Monoclinic KNa7Co2O6 from first principles

The starting structure is that of RbNa7Co2O6 (C2/m), with Rb replaced by K.

Method
VASP relaxed the atoms and the lattice in PBE+U, with PBE PAW potentials (O, Na_pv, K_sv, Co), a 520 eV cutoff, Gaussian smearing of 0.05 eV, U = 3.32 eV on Co d and 6×6×2 k-points along the computed cell's own vectors. r2SCAN was run once at that geometry, with no U, from the same starting spins. The spins are collinear and spin–orbit coupling is left out, so no moment has an orbital part. An atom's moment is the part within a sphere round it, so the atoms' moments needn't add up to the cell's. In a test, such moments on V to Ni lay typically 0.2 to 0.4 μB from measured ordered moments. In a test, a search of spin orders like the one below ended with antiparallel spins for three in four known antiferromagnets, and with parallel ones for seven in eight ferromagnets.

Computing times, on virtual CPUs of a shared Intel Xeon server
Method | k-points | Work | Runs | Total CPU time
PBE+U (VASP) | 6×6×2 | 1 cell of 16 atoms, relaxed | 7 | 2.8 h
r2SCAN (VASP) | 6×6×2 | 1 cell of 16 atoms, fixed geometry | 1 | 77 min
A total includes any relaxation, mostly from another method's geometry, and further runs for band edges, spin states, other properties or references, whose cells and meshes can differ.

The PBE+U formation energy is against the pure elements, each relaxed by the same method but with no U on Co. It includes the fitted corrections of Wang et al. (2021) that the Materials Project uses: −0.687 eV for each O and −1.638 eV for each Co. In a test on known compounds, such values lay typically 0.05 eV per atom from measured enthalpies, and over 0.18 in one case of ten. It doesn't show whether the crystal is stable against other compounds.

Results
Property | Method and value
Net spin moment of the 16-atom cell | PBE+U gives 0.00 μB, r2SCAN gives 0.00 μB
Formation energy | PBE+U gives −1.486 eV/atom
Volume | PBE+U gives 16.04 Å³ per atom

In PBE+U the state given has antiparallel spins that cancel, and a gap at the computed k-points. Its spins started with sizes of 4 μB on Co. The crystal was first relaxed from a start with parallel spins, and one other pattern of signs was then tried at that geometry. That lay 2 meV per atom of Co below the first state, so it was relaxed in its turn and is the one given. The first had parallel spins, with a net moment of 6.00 μB for this cell. So small a difference leaves the true order open. The relaxation kept the symmetry of the atoms and their starting spins. Any distortions of under 0.02 Å were then averaged out.

Structure
The crystal is monoclinic (C2/m). Its 16-atom cell in JSON:
{"lattice_angstrom": [[5.4284, -2.1933, -0.0581], [5.4284, 2.1933, -0.0581], [-0.3689, 0.0, 10.7798]], "species": ["O", "O", "O", "O", "O", "O", "Na", "Na", "Na", "Na", "Na", "Na", "Na", "K", "Co", "Co"], "fractional": [[0.4143, 0.4143, 0.7731], [0.3257, 0.3257, 0.107], [0.6743, 0.6743, 0.893], [0.3258, 0.3258, 0.3996], [0.5857, 0.5857, 0.2269], [0.6742, 0.6742, 0.6004], [0.1459, 0.1459, 0.2185], [0.2718, 0.2718, 0.6048], [0.7673, 0.7673, 0.0936], [0.7282, 0.7282, 0.3952], [0.8541, 0.8541, 0.7815], [0.2327, 0.2327, 0.9064], [0.5, 0.5, 0.0], [0.0, 0.0, 0.5], [0.4191, 0.4191, 0.2625], [0.5809, 0.5809, 0.7375]]}

Spin moments in μB, in the same order of atoms:
PBE+U: −0.10 0.10 −0.10 0.14 0.10 −0.14 0.00 0.00 0.00 0.00 0.00 0.00 0.00 0.00 2.56 −2.56
r2SCAN: −0.14 0.13 −0.13 0.18 0.14 −0.18 0.00 0.00 0.00 0.00 0.00 0.00 0.00 0.00 2.51 −2.51